Relaxed structures: HfCoNiSi2

A uniaxial stress strained HfCoNiSi2 along [110]. Positive strain is tensile. The atoms and the rest of the lattice relaxed, so that the only stress is the imposed one.

HfCoNiSi2 (I-4m2), -1% uniaxial strain along [110], relaxed in PBEsol (VASP):
{"group": "F222", "cell": {"a": 5.164, "b": 5.212, "c": 9.685}, "sites": [["Co", "4c", 0.25, 0.25, 0.25], ["Hf", "4a", 0, 0, 0], ["Ni", "4d", 0.25, 0.25, 0.75], ["Si", "8g", 0, 0, 0.3815]]}

HfCoNiSi2 (I-4m2), -0.5% uniaxial strain along [110], spin-polarized, relaxed in PBEsol (VASP):
{"group": "F222", "cell": {"a": 5.19, "b": 5.212, "c": 9.659}, "sites": [["Co", "4c", 0.25, 0.25, 0.25], ["Hf", "4a", 0, 0, 0], ["Ni", "4d", 0.25, 0.25, 0.75], ["Si", "8g", 0, 0, 0.3812]]}

HfCoNiSi2 (I-4m2), +0.5% uniaxial strain along [110], spin-polarized, relaxed in PBEsol (VASP):
{"group": "F222", "cell": {"a": 5.215, "b": 5.242, "c": 9.605}, "sites": [["Co", "4d", 0.25, 0.25, 0.75], ["Hf", "4a", 0, 0, 0], ["Ni", "4c", 0.25, 0.25, 0.25], ["Si", "8g", 0, 0, 0.3804]]}

HfCoNiSi2 (I-4m2), +1% uniaxial strain along [110], spin-polarized, relaxed in PBEsol (VASP):
{"group": "F222", "cell": {"a": 5.214, "b": 5.268, "c": 9.583}, "sites": [["Co", "4d", 0.25, 0.25, 0.75], ["Hf", "4a", 0, 0, 0], ["Ni", "4c", 0.25, 0.25, 0.25], ["Si", "8g", 0, 0, 0.3802]]}

HfCoNiSi2 (I-4m2), +1% uniaxial strain along [110], other dimensions held, spin-polarized, relaxed in PBEsol (VASP):
{"group": "F222", "cell": {"a": 5.216, "b": 5.268, "c": 9.628}, "sites": [["Co", "4d", 0.25, 0.25, 0.75], ["Hf", "4a", 0, 0, 0], ["Ni", "4c", 0.25, 0.25, 0.25], ["Si", "8g", 0, 0, 0.3803]]}
